Computed properties of Sr2PtAl (Amm2)

This crystal was built from La2PtAl (Amm2) by replacing La by Sr.

How was it computed?
The geometry is from PBEsol (420 eV cutoff) under symmetry constraints. Values from the hybrid HSE06 follow a separate relaxation.

Computing times, on virtual CPUs of a shared AMD EPYC server
Method | k-points | One run
PBEsol | 10×10×10 | 73 s on 1 CPU
r2SCAN | 10×10×10 | 56 s on 1 CPU
HSE06 | 8×8×8 | 59 s on 6 CPUs
One run is the wall time to compute the 4-atom cell from scratch, at fixed geometry with those k-points, plus any analysis of its bands, orbitals and charges, which differs between methods.

The plasma energy is the unscreened one, from the bands' slopes on the Fermi surface, which was sampled on a fine grid of its own, and not on the k-mesh. It is not the plasmon's energy, which is shifted by transitions between bands. Among metals that have been measured, Drude fits to optical data mostly come within 10% of such values for simple and noble metals. They are up to about 40% lower for transition metals and their compounds, and lower still for strongly correlated ones. The mean over directions is a root mean square. Spin-orbit coupling can matter with Pt: in tests on metals with 5d elements, it lowered the plasma energy by 5% typically and 17% at most. The product ρλ of resistivity and mean free path follows from the Fermi surface alone, which was sampled on a fine grid of its own, and not on the k-mesh. It assumes one mean free path λ for all electrons, and gives neither ρ nor λ by itself. The smaller it is, the less resistivity a thin film's or wire's surfaces add. As a guide to real films it is rough: among metals that have been measured, fits to resistivity against thickness match it for some, and are larger for most, at times tenfold. The mean over directions is a harmonic one. Spin-orbit coupling can matter with Pt: in tests on W and Pt, it raised ρλ by 10 to 25%. HSE06 tends to make a metal's bands too wide and its moments too large, so a GGA is often nearer to measurement.

What does the calculation predict?
Formation energy (eV/atom): PBEsol gives −0.568, HSE06 gives −0.640
Volume per atom (Å³): PBEsol gives 28.88, HSE06 gives 30.32
Drude plasma energy (mean over directions), in eV: PBEsol gives 3.49
Resistivity times mean free path, ρλ (mean over directions), in 10⁻¹⁶ Ω m²: PBEsol gives 21.7

It has no band gap in PBEsol. It has none in HSE06 either.

What is known of its stability?
At 0 K, PBEsol finds no imaginary vibration in a supercell of 108 atoms.

Where are the atoms?
The crystal is orthorhombic (Amm2). Its primitive cell in fractional coordinates:
a, b, c = 4.313, 6.161, 6.161 Å; α, β, γ = 44.89°, 90°, 90°
Al 0.5 0.3992 0.3992
Sr 0 0.9958 0.9958
Sr 0.5 0.706 0.706
Pt 0 0.2956 0.2956